Relaxed structures: Ga8TeSe7

Biaxial strain was applied to Ga8TeSe7 in the (0001) plane. Positive strain is tensile. The atoms and the rest of the lattice relaxed, so that the only stress is the imposed one.

Ga8TeSe7 (P3m1), -0.8% biaxial strain in the (0001) plane, relaxed in PBE+D3(BJ) (GPAW):
{"group": "P3m1", "cell": {"a": 3.789, "c": 32.169}, "sites": [["Ga", "1a", 0, 0, 0.0413], ["Ga", "1a", 0, 0, 0.4591], ["Ga", "1a", 0, 0, 0.5353], ["Ga", "1a", 0, 0, 0.9651], ["Ga", "1b", "1/3", "2/3", 0.2114], ["Ga", "1b", "1/3", "2/3", 0.2876], ["Ga", "1c", "2/3", "1/3", 0.7177], ["Ga", "1c", "2/3", "1/3", 0.7936], ["Se", "1a", 0, 0, 0.1748], ["Se", "1a", 0, 0, 0.3243], ["Se", "1a", 0, 0, 0.8303], ["Se", "1b", "1/3", "2/3", 0.4224], ["Se", "1b", "1/3", "2/3", 0.572], ["Se", "1c", "2/3", "1/3", 0.078], ["Se", "1c", "2/3", "1/3", 0.9285], ["Te", "1a", 0, 0, 0.6737]]}

Ga8TeSe7 (P3m1), -1.6% biaxial strain in the (0001) plane, relaxed in PBE+D3(BJ) (GPAW):
{"group": "P3m1", "cell": {"a": 3.758, "c": 32.322}, "sites": [["Ga", "1a", 0, 0, 0.0409], ["Ga", "1a", 0, 0, 0.4594], ["Ga", "1a", 0, 0, 0.5352], ["Ga", "1a", 0, 0, 0.9651], ["Ga", "1b", "1/3", "2/3", 0.2118], ["Ga", "1b", "1/3", "2/3", 0.2876], ["Ga", "1c", "2/3", "1/3", 0.7178], ["Ga", "1c", "2/3", "1/3", 0.7933], ["Se", "1a", 0, 0, 0.1749], ["Se", "1a", 0, 0, 0.3246], ["Se", "1a", 0, 0, 0.8303], ["Se", "1b", "1/3", "2/3", 0.4224], ["Se", "1b", "1/3", "2/3", 0.5722], ["Se", "1c", "2/3", "1/3", 0.0779], ["Se", "1c", "2/3", "1/3", 0.9282], ["Te", "1a", 0, 0, 0.6735]]}

Ga8TeSe7 (P3m1), -2.4% biaxial strain in the (0001) plane, relaxed in PBE+D3(BJ) (GPAW):
{"group": "P3m1", "cell": {"a": 3.728, "c": 32.467}, "sites": [["Ga", "1a", 0, 0, 0.0407], ["Ga", "1a", 0, 0, 0.4596], ["Ga", "1a", 0, 0, 0.535], ["Ga", "1a", 0, 0, 0.9652], ["Ga", "1b", "1/3", "2/3", 0.212], ["Ga", "1b", "1/3", "2/3", 0.2874], ["Ga", "1c", "2/3", "1/3", 0.718], ["Ga", "1c", "2/3", "1/3", 0.7931], ["Se", "1a", 0, 0, 0.1748], ["Se", "1a", 0, 0, 0.3247], ["Se", "1a", 0, 0, 0.8304], ["Se", "1b", "1/3", "2/3", 0.4223], ["Se", "1b", "1/3", "2/3", 0.5723], ["Se", "1c", "2/3", "1/3", 0.078], ["Se", "1c", "2/3", "1/3", 0.928], ["Te", "1a", 0, 0, 0.6735]]}

Ga8TeSe7 (P3m1), -2.4% biaxial strain in the (0001) plane, other dimensions held, relaxed in PBE+D3(BJ) (GPAW):
{"group": "P3m1", "cell": {"a": 3.728, "c": 32.013}, "sites": [["Ga", "1a", 0, 0, 0.0412], ["Ga", "1a", 0, 0, 0.459], ["Ga", "1a", 0, 0, 0.5353], ["Ga", "1a", 0, 0, 0.9649], ["Ga", "1b", "1/3", "2/3", 0.2114], ["Ga", "1b", "1/3", "2/3", 0.2877], ["Ga", "1c", "2/3", "1/3", 0.7177], ["Ga", "1c", "2/3", "1/3", 0.7936], ["Se", "1a", 0, 0, 0.1739], ["Se", "1a", 0, 0, 0.3254], ["Se", "1a", 0, 0, 0.8313], ["Se", "1b", "1/3", "2/3", 0.4214], ["Se", "1b", "1/3", "2/3", 0.5731], ["Se", "1c", "2/3", "1/3", 0.0789], ["Se", "1c", "2/3", "1/3", 0.9273], ["Te", "1a", 0, 0, 0.6726]]}
